Relaxed structures: TaSeS

In TaSeS, every Ta atom was replaced by V or Nb. Each began in the structure of TaSeS, and the atoms and the lattice relaxed within its symmetry.

TaSeS (R-3m), relaxed in r2SCAN+D3(BJ) (VASP):
{"group": "R-3m", "cell": {"a": 3.423, "c": 37.386}, "sites": [["S", "6c", 0, 0, 0.1267], ["Se", "6c", 0, 0, 0.3777], ["Ta", "3a", 0, 0, 0], ["Ta", "3b", 0, 0, 0.5]]}

TaSeS (R-3m), relaxed in rev-vdW-DF2 (VASP):
{"group": "R-3m", "cell": {"a": 3.402, "c": 37.521}, "sites": [["S", "6c", 0, 0, 0.1261], ["Se", "6c", 0, 0, 0.3785], ["Ta", "3a", 0, 0, 0], ["Ta", "3b", 0, 0, 0.5]]}

VSeS (R-3m), relaxed in r2SCAN+D3(BJ) (VASP) (doubtful: a missing or small moment may come from starting with too little spin, or none):
{"group": "R-3m", "cell": {"a": 3.246, "c": 36.654}, "sites": [["S", "6c", 0, 0, 0.1278], ["Se", "6c", 0, 0, 0.3765], ["V", "3a", 0, 0, 0], ["V", "3b", 0, 0, 0.5]]}

VSeS (R-3m), relaxed in rev-vdW-DF2 (VASP):
{"group": "R-3m", "cell": {"a": 3.233, "c": 36.793}, "sites": [["S", "6c", 0, 0, 0.1274], ["Se", "6c", 0, 0, 0.3771], ["V", "3a", 0, 0, 0], ["V", "3b", 0, 0, 0.5]]}

NbSeS (R-3m), relaxed in r2SCAN+D3(BJ) (VASP):
{"group": "R-3m", "cell": {"a": 3.417, "c": 37.394}, "sites": [["Nb", "3a", 0, 0, 0], ["Nb", "3b", 0, 0, 0.5], ["S", "6c", 0, 0, 0.1264], ["Se", "6c", 0, 0, 0.3781]]}

NbSeS (R-3m), relaxed in rev-vdW-DF2 (VASP):
{"group": "R-3m", "cell": {"a": 3.397, "c": 37.527}, "sites": [["Nb", "3a", 0, 0, 0], ["Nb", "3b", 0, 0, 0.5], ["S", "6c", 0, 0, 0.1258], ["Se", "6c", 0, 0, 0.3788]]}

VSeS (R-3m), held on the lattice of TaSeS, spin-polarized, relaxed in r2SCAN+D3(BJ) (VASP):
{"group": "R-3m", "cell": {"a": 3.423, "c": 37.385}, "sites": [["S", "6c", 0, 0, 0.1302], ["Se", "6c", 0, 0, 0.3744], ["V", "3a", 0, 0, 0], ["V", "3b", 0, 0, 0.5]]}

VSeS (R-3m), held on the lattice of TaSeS, spin-polarized, relaxed in rev-vdW-DF2 (VASP):
{"group": "R-3m", "cell": {"a": 3.402, "c": 37.516}, "sites": [["S", "6c", 0, 0, 0.13], ["Se", "6c", 0, 0, 0.3748], ["V", "3a", 0, 0, 0], ["V", "3b", 0, 0, 0.5]]}
